Relaxed structures: LaYGa2

In LaYGa2, every Ga atom was replaced by Al, Ge or Sn. Each began in the structure of LaYGa2, and the atoms and the lattice relaxed within its symmetry.

LaYGa2 (Amm2), relaxed in PBEsol (our DFT code):
{"group": "Amm2", "cell": {"a": 4.108, "b": 4.375, "c": 11.156}, "sites": [["Ga", "2a", 0, 0, 0.2825], ["Ga", "2b", 0.5, 0, 0.4238], ["La", "2a", 0, 0, 0.0014], ["Y", "2b", 0.5, 0, 0.7217]]}

LaYGa2 (Amm2), relaxed in optPBE-vdW (VASP):
{"group": "Amm2", "cell": {"a": 4.174, "b": 4.467, "c": 11.309}, "sites": [["Ga", "2a", 0, 0, 0.2799], ["Ga", "2b", 0.5, 0, 0.4257], ["La", "2a", 0, 0, 0.0001], ["Y", "2b", 0.5, 0, 0.7237]]}

LaYGa2 (Amm2), relaxed in LAK (VASP):
{"group": "Amm2", "cell": {"a": 4.224, "b": 4.51, "c": 11.468}, "sites": [["Ga", "2a", 0, 0, 0.2817], ["Ga", "2b", 0.5, 0, 0.4227], ["La", "2a", 0, 0, 0.9999], ["Y", "2b", 0.5, 0, 0.7251]]}

LaYGa2 (Amm2), relaxed in LDA (CP2K):
{"group": "Amm2", "cell": {"a": 4.067, "b": 4.322, "c": 11.08}, "sites": [["Ga", "2a", 0, 0, 0.2823], ["Ga", "2b", 0.5, 0, 0.4231], ["La", "2a", 0, 0, 0.0026], ["Y", "2b", 0.5, 0, 0.7213]]}

LaYAl2 (Amm2), relaxed in PBEsol (our DFT code) (doubtful: two programs disagree under PBEsol):
{"group": "Amm2", "cell": {"a": 4.241, "b": 4.415, "c": 11.39}, "sites": [["Al", "2a", 0, 0, 0.2857], ["Al", "2b", 0.5, 0, 0.4227], ["La", "2a", 0, 0, 0.0026], ["Y", "2b", 0.5, 0, 0.7185]]}

LaYAl2 (Amm2), relaxed in optPBE-vdW (VASP):
{"group": "Amm2", "cell": {"a": 4.268, "b": 4.537, "c": 11.477}, "sites": [["Al", "2a", 0, 0, 0.2844], ["Al", "2b", 0.5, 0, 0.4234], ["La", "2a", 0, 0, 0.0008], ["Y", "2b", 0.5, 0, 0.7207]]}

LaYAl2 (Amm2), relaxed in LAK (VASP):
{"group": "Amm2", "cell": {"a": 4.295, "b": 4.579, "c": 11.614}, "sites": [["Al", "2a", 0, 0, 0.2863], ["Al", "2b", 0.5, 0, 0.4205], ["La", "2a", 0, 0, 0], ["Y", "2b", 0.5, 0, 0.7227]]}

LaYAl2 (Amm2), relaxed in LDA (CP2K):
{"group": "Amm2", "cell": {"a": 4.201, "b": 4.348, "c": 11.308}, "sites": [["Al", "2a", 0, 0, 0.2862], ["Al", "2b", 0.5, 0, 0.4215], ["La", "2a", 0, 0, 0.0042], ["Y", "2b", 0.5, 0, 0.7175]]}

LaYGe2 (Amm2), relaxed in PBEsol (our DFT code) (doubtful: two programs disagree under PBEsol):
{"group": "Amm2", "cell": {"a": 3.994, "b": 4.415, "c": 10.958}, "sites": [["Ge", "2a", 0, 0, 0.2745], ["Ge", "2b", 0.5, 0, 0.435], ["La", "2a", 0, 0, 0.9981], ["Y", "2b", 0.5, 0, 0.7218]]}

LaYGe2 (Amm2), relaxed in optPBE-vdW (VASP):
{"group": "Amm2", "cell": {"a": 4.083, "b": 4.462, "c": 11.136}, "sites": [["Ge", "2a", 0, 0, 0.2721], ["Ge", "2b", 0.5, 0, 0.4373], ["La", "2a", 0, 0, 0.9976], ["Y", "2b", 0.5, 0, 0.7224]]}

LaYGe2 (Amm2), relaxed in LAK (VASP):
{"group": "Amm2", "cell": {"a": 4.086, "b": 4.515, "c": 11.228}, "sites": [["Ge", "2a", 0, 0, 0.2747], ["Ge", "2b", 0.5, 0, 0.4344], ["La", "2a", 0, 0, 0.9984], ["Y", "2b", 0.5, 0, 0.7219]]}

LaYGe2 (Amm2), relaxed in LDA (CP2K):
{"group": "Amm2", "cell": {"a": 3.971, "b": 4.382, "c": 10.9}, "sites": [["Ge", "2a", 0, 0, 0.2744], ["Ge", "2b", 0.5, 0, 0.4348], ["La", "2a", 0, 0, 0.9986], ["Y", "2b", 0.5, 0, 0.7215]]}

LaYSn2 (Amm2), relaxed in PBEsol (our DFT code):
{"group": "Amm2", "cell": {"a": 4.316, "b": 4.62, "c": 11.581}, "sites": [["La", "2a", 0, 0, 0.9942], ["Sn", "2a", 0, 0, 0.2671], ["Sn", "2b", 0.5, 0, 0.4453], ["Y", "2b", 0.5, 0, 0.7227]]}

LaYSn2 (Amm2), relaxed in optPBE-vdW (VASP):
{"group": "Amm2", "cell": {"a": 4.409, "b": 4.667, "c": 11.778}, "sites": [["La", "2a", 0, 0, 0.9936], ["Sn", "2a", 0, 0, 0.2649], ["Sn", "2b", 0.5, 0, 0.4473], ["Y", "2b", 0.5, 0, 0.7235]]}

LaYSn2 (Amm2), relaxed in LAK (VASP):
{"group": "Amm2", "cell": {"a": 4.428, "b": 4.746, "c": 11.906}, "sites": [["La", "2a", 0, 0, 0.9941], ["Sn", "2a", 0, 0, 0.2672], ["Sn", "2b", 0.5, 0, 0.445], ["Y", "2b", 0.5, 0, 0.7231]]}

LaYSn2 (Amm2), relaxed in LDA (CP2K):
{"group": "Amm2", "cell": {"a": 4.282, "b": 4.58, "c": 11.485}, "sites": [["La", "2a", 0, 0, 0.9947], ["Sn", "2a", 0, 0, 0.2674], ["Sn", "2b", 0.5, 0, 0.445], ["Y", "2b", 0.5, 0, 0.7223]]}

LaYAl2 (Amm2), held on the lattice of LaYGa2, relaxed in r2SCAN (our DFT code) (doubtful: two programs disagree under PBEsol):
{"group": "Amm2", "cell": {"a": 4.157, "b": 4.464, "c": 11.284}, "sites": [["Al", "2a", 0, 0, 0.2849], ["Al", "2b", 0.5, 0, 0.4233], ["La", "2a", 0, 0, 0.0015], ["Y", "2b", 0.5, 0, 0.7198]]}

LaYAl2 (Amm2), held on the lattice of LaYGa2, relaxed in PBEsol (our DFT code) (doubtful: two programs disagree under PBEsol):
{"group": "Amm2", "cell": {"a": 4.108, "b": 4.375, "c": 11.155}, "sites": [["Al", "2a", 0, 0, 0.2847], ["Al", "2b", 0.5, 0, 0.4247], ["La", "2a", 0, 0, 0.0038], ["Y", "2b", 0.5, 0, 0.7163]]}

LaYAl2 (Amm2), held on the lattice of LaYGa2, relaxed in optPBE-vdW (VASP):
{"group": "Amm2", "cell": {"a": 4.174, "b": 4.466, "c": 11.311}, "sites": [["Al", "2a", 0, 0, 0.2842], ["Al", "2b", 0.5, 0, 0.4242], ["La", "2a", 0, 0, 0.0026], ["Y", "2b", 0.5, 0, 0.7183]]}

LaYAl2 (Amm2), held on the lattice of LaYGa2, relaxed in LAK (VASP):
{"group": "Amm2", "cell": {"a": 4.224, "b": 4.51, "c": 11.469}, "sites": [["Al", "2a", 0, 0, 0.286], ["Al", "2b", 0.5, 0, 0.421], ["La", "2a", 0, 0, 0.0014], ["Y", "2b", 0.5, 0, 0.721]]}

LaYAl2 (Amm2), held on the lattice of LaYGa2, relaxed in LDA (CP2K):
{"group": "Amm2", "cell": {"a": 4.067, "b": 4.323, "c": 11.08}, "sites": [["Al", "2a", 0, 0, 0.2853], ["Al", "2b", 0.5, 0, 0.4236], ["La", "2a", 0, 0, 0.0051], ["Y", "2b", 0.5, 0, 0.7155]]}
